Relaxed structures: VSn2NbS8

In VSn2NbS8, one S atom in 16 (site 2 of 4) was replaced by Cl, Se or Te. All runs used one cell of 24 atoms, in which the atoms and the lattice relaxed.

VSn2NbS8 (P2/m), spin-polarized, relaxed in r2SCAN+D3(BJ):
{"group": "P2/m", "cell": {"a": 6.133, "b": 3.534, "c": 11.675, "beta": 90.14}, "sites": [["Nb", "1c", 0, 0, 0.5], ["S", "2m", 0.3327, 0, 0.8713], ["S", "2m", 0.3358, 0, 0.384], ["S", "2n", 0.1674, 0.5, 0.1289], ["S", "2n", 0.1679, 0.5, 0.6207], ["Sn", "1a", 0, 0, 0], ["Sn", "1e", 0.5, 0.5, 0], ["V", "1h", 0.5, 0.5, 0.5]]}

VSn2NbS8 (P2/m), spin-polarized, relaxed in rVV10:
{"group": "P2/m", "cell": {"a": 6.201, "b": 3.596, "c": 11.593, "beta": 90.03}, "sites": [["Nb", "1c", 0, 0, 0.5], ["S", "2m", 0.3336, 0, 0.8672], ["S", "2m", 0.338, 0, 0.3827], ["S", "2n", 0.1666, 0.5, 0.1329], ["S", "2n", 0.1709, 0.5, 0.6224], ["Sn", "1a", 0, 0, 0], ["Sn", "1e", 0.5, 0.5, 0], ["V", "1h", 0.5, 0.5, 0.5]]}

VSn2NbS8 (P2/m), spin-polarized, relaxed in HSE06+D3(BJ):
{"group": "P2/m", "cell": {"a": 6.071, "b": 3.514, "c": 11.263, "beta": 90.19}, "sites": [["Nb", "1c", 0, 0, 0.5], ["S", "2m", 0.3307, 0, 0.3798], ["S", "2m", 0.3327, 0, 0.8675], ["S", "2n", 0.1671, 0.5, 0.6243], ["S", "2n", 0.1674, 0.5, 0.1325], ["Sn", "1a", 0, 0, 0], ["Sn", "1e", 0.5, 0.5, 0], ["V", "1h", 0.5, 0.5, 0.5]]}

Cl substituting for S (site 2 of 4) in VSn2NbS8 (P2/m), 1 in 16, spin-polarized, relaxed in r2SCAN+D3(BJ):
24
Lattice="-6.1522 3.57 0.0045 6.1522 3.57 -0.0045 0.0079 -3.57 -11.7083" pbc="T T T"
S -1.018 -1.785 -10.227
S -4.098 -0.002 -10.221
S 2.054 0.002 -10.225
S -1.016 1.785 -10.219
S -2.024 -0.023 -7.227
Cl -5.077 1.785 -7.225
S 1.04 1.785 -7.239
S -2.024 3.593 -7.227
V -2.925 1.785 -5.875
Nb -0.117 0.202 -5.804
Nb -0.117 3.368 -5.804
V 3.107 1.785 -5.726
S 2.071 -0.064 -4.596
S 2.071 3.634 -4.596
S 5.164 1.785 -4.504
S -1.066 1.785 -4.291
S 1.024 1.785 -1.509
S -2.062 3.575 -1.502
S 4.091 3.565 -1.507
S 1.021 5.355 -1.513
Sn -0.004 -0.001 -0.016
Sn -3.081 1.785 -0.012
Sn 3.071 1.785 -0.004
Sn -0.004 3.571 -0.016

Cl substituting for S (site 2 of 4) in VSn2NbS8 (P2/m), 1 in 16, spin-polarized, relaxed in rVV10:
24
Lattice="-6.2449 3.6208 0.0036 6.2449 3.6208 -0.0036 0.0064 -3.6208 -11.6159" pbc="T T T"
S -1.038 -1.81 -10.101
S -4.165 -0.004 -10.095
S 2.08 0.004 -10.099
S -1.034 1.81 -10.093
S -2.081 -0.025 -7.187
Cl -5.146 1.81 -7.174
S 1.082 1.81 -7.212
S -2.081 3.646 -7.187
Nb -0.128 0.214 -5.795
V -2.901 1.81 -5.822
Nb -0.128 3.407 -5.795
V 3.13 1.81 -5.609
S 2.116 -0.04 -4.531
S 5.211 1.81 -4.455
S 2.116 3.661 -4.531
S -1.07 1.81 -4.234
S 1.035 5.431 -1.555
S 1.039 1.81 -1.547
S -2.096 3.627 -1.539
S 4.149 3.615 -1.543
Sn -0.006 -0.001 -0.02
Sn -3.13 1.81 -0.015
Sn 3.115 1.81 -0.002
Sn -0.006 3.622 -0.02

Cl substituting for S (site 2 of 4) in VSn2NbS8 (P2/m), 1 in 16, spin-polarized, relaxed in HSE06+D3(BJ):
24
Lattice="-6.0928 3.5383 0.0064 6.0928 3.5383 -0.0064 0.0117 -3.5383 -11.3194" pbc="T T T"
Sn 3.055 -1.769 -11.318
S -1.001 -1.769 -9.851
S -4.054 -0.004 -9.839
S 2.039 0.004 -9.845
S -0.997 1.769 -9.839
S -1.985 -0.023 -7.03
Cl -5.044 1.769 -7.02
S 1.032 1.769 -7.039
S -1.985 3.561 -7.03
V -2.957 1.769 -5.674
Nb -0.109 0.205 -5.601
V 3.099 1.769 -5.576
Nb -0.109 3.334 -5.601
S 2.041 -0.064 -4.398
S 2.041 3.602 -4.398
S 5.132 1.769 -4.313
S -1.052 1.769 -4.098
S 1.018 1.769 -1.501
S -2.044 3.547 -1.491
S 4.049 3.53 -1.497
S 1.013 5.308 -1.506
Sn -0.002 -0.002 -0.019
Sn -3.05 1.769 -0.012
Sn -0.002 3.54 -0.019

Se substituting for S (site 2 of 4) in VSn2NbS8 (P2/m), 1 in 16, spin-polarized, relaxed in r2SCAN+D3(BJ):
24
Lattice="-6.1924 3.5405 -0.0204 6.1924 3.5405 0.0204 -0.0386 -3.5405 -11.7053" pbc="T T T"
S -1.067 -1.77 -10.227
S -4.16 -0.007 -10.236
S 2.032 0.007 -10.216
S -1.062 1.77 -10.22
Se -5.13 1.77 -7.333
S -2.121 -0.017 -7.249
S 1.021 1.77 -7.156
S -2.121 3.557 -7.249
Nb -0.212 0.03 -5.898
Nb -0.212 3.51 -5.898
V -3.023 1.77 -5.747
V 3.112 1.77 -5.685
S 2.069 -0.022 -4.547
S 2.069 3.562 -4.547
S -1.019 1.77 -4.371
S 5.171 1.77 -4.387
S 1.057 1.77 -1.506
S -2.044 3.545 -1.516
S 4.148 3.536 -1.495
S 1.051 5.311 -1.512
Sn -3.083 1.77 -0.032
Sn -6.178 3.54 -0.036
Sn 0.015 3.541 -0.015
Sn -3.083 5.311 -0.015

Se substituting for S (site 2 of 4) in VSn2NbS8 (P2/m), 1 in 16, spin-polarized, relaxed in rVV10:
24
Lattice="-6.2457 3.6033 0.0024 6.2457 3.6033 -0.0024 0.004 -3.6033 -11.6484" pbc="T T T"
S -1.03 -1.802 -10.133
S -4.138 -0.011 -10.133
S 2.108 0.011 -10.136
S -1.022 1.802 -10.123
Se -5.131 1.802 -7.353
S -2.124 -0.011 -7.184
S 1.09 1.802 -7.177
S -2.124 3.615 -7.184
Nb -0.158 0.038 -5.881
Nb -0.158 3.566 -5.881
V -3.114 1.802 -5.681
V 3.108 1.802 -5.665
S 2.129 -0.012 -4.456
S 2.129 3.616 -4.456
S -1.031 1.802 -4.351
S 5.218 1.802 -4.393
S -2.064 3.61 -1.553
S 4.182 3.596 -1.556
S 1.048 5.405 -1.558
S 1.058 1.802 -1.548
Sn -3.108 1.802 -0.037
Sn -6.229 3.602 -0.013
Sn 0.016 3.604 -0.016
Sn -3.107 5.405 -0.01

Se substituting for S (site 2 of 4) in VSn2NbS8 (P2/m), 1 in 16, spin-polarized, relaxed in HSE06+D3(BJ):
24
Lattice="-6.1215 3.5166 -0.0266 6.1215 3.5166 0.0266 -0.0511 -3.5166 -11.2917" pbc="T T T"
Sn -3.101 1.758 -11.298
S -1.071 -1.758 -9.82
S -4.13 -0.011 -9.829
S 1.992 0.011 -9.803
S -1.063 1.758 -9.811
S -2.068 -0.012 -7.053
Se -5.082 1.758 -7.13
S -2.068 3.529 -7.053
S 0.996 1.758 -6.952
Nb -0.206 0.023 -5.675
Nb -0.206 3.494 -5.675
V -3.022 1.758 -5.556
V 3.056 1.758 -5.518
S 2.015 -0.017 -4.347
S 2.015 3.534 -4.347
S -0.997 1.758 -4.171
S 5.123 1.758 -4.178
S 1.047 1.758 -1.488
S -2.024 3.523 -1.501
S 4.098 3.51 -1.475
S 1.038 5.275 -1.497
Sn -3.05 1.758 -0.032
Sn -6.109 3.515 -0.039
Sn 0.013 3.518 -0.012

Te substituting for S (site 2 of 4) in VSn2NbS8 (P2/m), 1 in 16, spin-polarized, relaxed in r2SCAN+D3(BJ):
24
Lattice="-6.2054 3.5555 0.0019 6.2054 3.5555 -0.0019 0.0029 -3.5555 -11.8766" pbc="T T T"
S -1.027 -1.778 -10.443
S -4.103 -0.022 -10.443
S 2.102 0.022 -10.445
S -1.01 1.778 -10.419
Te -5.082 1.778 -7.591
S -2.104 -0.038 -7.264
S -2.104 3.594 -7.264
S 1.022 1.778 -7.192
Nb -0.214 0.071 -5.88
Nb -0.214 3.485 -5.88
V -2.978 1.778 -5.785
V 3.102 1.778 -5.715
S 2.074 -0.051 -4.608
S 2.074 3.606 -4.608
S -1.023 1.778 -4.36
S 5.189 1.778 -4.444
S 4.166 3.541 -1.552
S -2.039 3.57 -1.55
S 1.044 5.333 -1.557
S 1.062 1.778 -1.536
Sn -3.081 1.778 -0.092
Sn -6.183 3.553 -0.046
Sn 0.023 3.558 -0.048
Sn -3.079 5.333 -0.039

Te substituting for S (site 2 of 4) in VSn2NbS8 (P2/m), 1 in 16, spin-polarized, relaxed in rVV10:
24
Lattice="-6.2966 3.6077 0.0106 6.2966 3.6077 -0.0106 0.0196 -3.6077 -11.7657" pbc="T T T"
S -1.034 -1.804 -10.288
S -4.148 -0.032 -10.282
S 2.149 0.032 -10.293
S -1.009 1.804 -10.256
Te -5.144 1.804 -7.54
S -2.141 -0.045 -7.215
S 1.058 1.804 -7.18
S -2.141 3.653 -7.215
Nb -0.201 0.103 -5.841
V -2.925 1.804 -5.79
Nb -0.201 3.504 -5.841
V 3.111 1.804 -5.609
S 2.14 -0.049 -4.549
S 2.14 3.657 -4.549
S 5.224 1.804 -4.419
S -1.021 1.804 -4.276
S 1.075 1.804 -1.56
S -2.074 3.63 -1.575
S 4.222 3.586 -1.586
S 1.045 5.412 -1.593
Sn -3.131 1.804 -0.096
Sn -6.279 3.605 -0.027
Sn 0.018 3.61 -0.038
Sn -3.128 5.412 -0.016

Te substituting for S (site 2 of 4) in VSn2NbS8 (P2/m), 1 in 16, spin-polarized, relaxed in HSE06+D3(BJ):
24
Lattice="-6.1356 3.5334 -0.0087 6.1356 3.5334 0.0087 -0.0173 -3.5334 -11.4136" pbc="T T T"
S -1.046 -1.767 -9.979
S -4.074 -0.033 -9.984
S 2.062 0.033 -9.976
S -1.021 1.767 -9.947
Te -5.036 1.767 -7.361
S -2.067 -0.035 -7.054
S -2.067 3.569 -7.054
S 0.991 1.767 -6.976
Nb -0.222 0.064 -5.658
Nb -0.222 3.47 -5.658
V -2.988 1.767 -5.557
V 3.046 1.767 -5.525
S 2.016 -0.039 -4.382
S 2.016 3.572 -4.382
S -0.997 1.767 -4.155
S 5.148 1.767 -4.232
S 1.054 1.767 -1.503
S 4.124 3.512 -1.521
S -2.012 3.555 -1.53
S 1.028 5.3 -1.531
Sn -3.045 1.767 -0.1
Sn -6.112 3.53 -0.038
Sn 0.023 3.537 -0.029
Sn -3.044 5.3 -0.021
